Relaxed structures: Ba2PCl

The amount of O in Ba2PCl was varied, by putting it in place of one Cl atom in cells of 28 and 16 atoms. In each cell the atoms and the lattice relaxed.

Ba2PCl (R-3m), relaxed in PBEsol (GPAW):
{"group": "R-3m", "cell": {"a": 4.601, "c": 22.429}, "sites": [["Ba", "6c", 0, 0, 0.2419], ["Cl", "3a", 0, 0, 0], ["P", "3b", 0, 0, 0.5]]}

O substituting for Cl in Ba2PCl (R-3m), 14.3% O, spin-polarized, relaxed in PBEsol (GPAW):
{"group": "R3", "cell": {"a": 12.095, "c": 22.227}, "sites": [["Ba", "3a", 0, 0, 0.2413], ["Ba", "3a", 0, 0, 0.7556], ["Ba", "9b", 0.0454, 0.8119, 0.91], ["Ba", "9b", 0.0518, 0.8119, 0.4231], ["Ba", "9b", 0.1428, 0.4269, 0.2413], ["Ba", "9b", 0.1636, 0.4562, 0.7474], ["Cl", "9b", 0.0473, 0.8098, 0.6658], ["Cl", "9b", 0.1456, 0.4287, 0.9988], ["O", "3a", 0, 0, 0.0312], ["P", "3a", 0, 0, 0.4989], ["P", "9b", 0.0444, 0.8032, 0.1677], ["P", "9b", 0.14, 0.4299, 0.4993]]}

O substituting for Cl in Ba2PCl (R-3m), 25% O, spin-polarized, relaxed in PBEsol (GPAW):
16
Lattice="-0.0138 -7.3137 -5.2619 4.55 -7.3137 2.6429 -4.5765 -7.3302 2.6422" pbc="T T T"
Ba -0.062 -9.073 -2.895
Cl -0.057 -14.62 -2.601
O 3.919 -14.86 -2.257
Ba 2.493 -12.862 -1.433
Ba -2.295 -12.69 -1.304
Ba -0.028 -16.626 0.022
P -4.529 -10.966 0.03
P -0.025 -10.942 0.02
Ba 0.006 -5.341 0.002
Cl -2.294 -14.649 1.33
Ba -2.312 -9.212 1.341
P -2.313 -3.744 1.341
Cl 2.229 -14.62 1.359
Ba 2.481 -9.073 1.511
Ba -0.013 -12.69 2.648
P -2.285 -10.966 3.916
